Relaxed structures: TaNbN2

In TaNbN2, every N atom was replaced by C or P. Each began in the structure of TaNbN2, and the atoms and the lattice relaxed within its symmetry.

TaNbN2 (P3m1), unstable to distortion according to a learned potential, relaxed in LDA (VASP):
{"group": "P3m1", "cell": {"a": 3.125, "c": 5.983}, "sites": [["N", "1a", 0, 0, 0.6412], ["N", "1b", "1/3", "2/3", 0.1456], ["Nb", "1a", 0, 0, 0.971], ["Ta", "1b", "1/3", "2/3", 0.4722]]}

TaNbC2 (P-6m2), relaxed in LDA (VASP):
{"group": "P-6m2", "cell": {"a": 3.665, "c": 4.379}, "sites": [["C", "1b", 0, 0, 0.5], ["C", "1c", "1/3", "2/3", 0], ["Nb", "1a", 0, 0, 0], ["Ta", "1d", "1/3", "2/3", 0.5]]}

TaNbP2 (P3m1), unstable to distortion according to a learned potential, relaxed in LDA (VASP):
{"group": "P3m1", "cell": {"a": 3.327, "c": 7.706}, "sites": [["Nb", "1a", 0, 0, 0.9626], ["P", "1a", 0, 0, 0.6521], ["P", "1b", "1/3", "2/3", 0.1528], ["Ta", "1b", "1/3", "2/3", 0.4625]]}

TaNbC2 (P3m1), held on the lattice of TaNbN2, relaxed in LDA (VASP):
{"group": "P3m1", "cell": {"a": 3.125, "c": 5.983}, "sites": [["C", "1a", 0, 0, 0.6341], ["C", "1b", "1/3", "2/3", 0.1355], ["Nb", "1a", 0, 0, 0.9798], ["Ta", "1b", "1/3", "2/3", 0.4807]]}
